Relaxed structures: NiAl

Films of NiAl with (11-20) faces were cut to different thicknesses. Each has the bulk's composition, and bare surfaces. Indices refer to the conventional cell of the ordered crystal (R-3m). On the cubic axes of the simpler crystal in which Al and Ni aren't told apart, (11-20) is of the type {110}. The in-plane lattice was held at the bulk's, and all atoms relaxed.

The (11-20) surface of NiAl (R-3m), 5.4 Å film, relaxed in PBEsol (VASP):
8
Lattice="4.1639 0.0005 0 -1.7523 4.3373 0 0 0 17.052" pbc="T T F"
Al 2.082 0 6.413
Ni -0.876 2.169 6.77
Ni 0 0 7.747
Al 1.206 2.169 7.831
Al 2.082 0 9.221
Ni -0.876 2.169 9.305
Ni 0 0 10.282
Al 1.206 2.169 10.639

The (11-20) surface of NiAl (R-3m), 6.8 Å film, relaxed in PBEsol (VASP):
10
Lattice="4.1639 0.0005 0 -1.7523 4.3373 0 0 0 18.4026" pbc="T T F"
Al 2.082 0 6.416
Ni -0.876 2.169 6.712
Ni 0 0 7.794
Al 1.206 2.169 7.795
Al 2.082 0 9.201
Ni -0.876 2.169 9.201
Ni 0 0 10.608
Al 1.206 2.169 10.608
Ni -0.876 2.169 11.691
Al 2.082 0 11.987

The (11-20) surface of NiAl (R-3m), 8.1 Å film, relaxed in PBEsol (VASP):
12
Lattice="4.1639 0.0005 0 -1.7523 4.3373 0 0 0 19.7533" pbc="T T F"
Al 2.082 0 6.43
Ni -0.876 2.169 6.753
Ni 0 0 7.817
Al 1.206 2.169 7.812
Al 2.082 0 9.171
Ni -0.876 2.169 9.271
Ni 0 0 10.482
Al 1.206 2.169 10.582
Al 2.082 0 11.941
Ni -0.876 2.169 11.936
Ni 0 0 13.001
Al 1.206 2.169 13.323

The (11-20) surface of NiAl (R-3m), 9.5 Å film, relaxed in PBEsol (VASP):
14
Lattice="4.1639 0.0005 0 -1.7523 4.3373 0 0 0 21.104" pbc="T T F"
Al 2.082 0 6.419
Ni -0.876 2.169 6.736
Ni 0 0 7.803
Al 1.206 2.169 7.793
Al 2.082 0 9.179
Ni -0.876 2.169 9.245
Ni 0 0 10.552
Al 1.206 2.169 10.552
Al 2.082 0 11.925
Ni -0.876 2.169 11.859
Ni 0 0 13.301
Al 1.206 2.169 13.31
Ni -0.876 2.169 14.368
Al 2.082 0 14.685
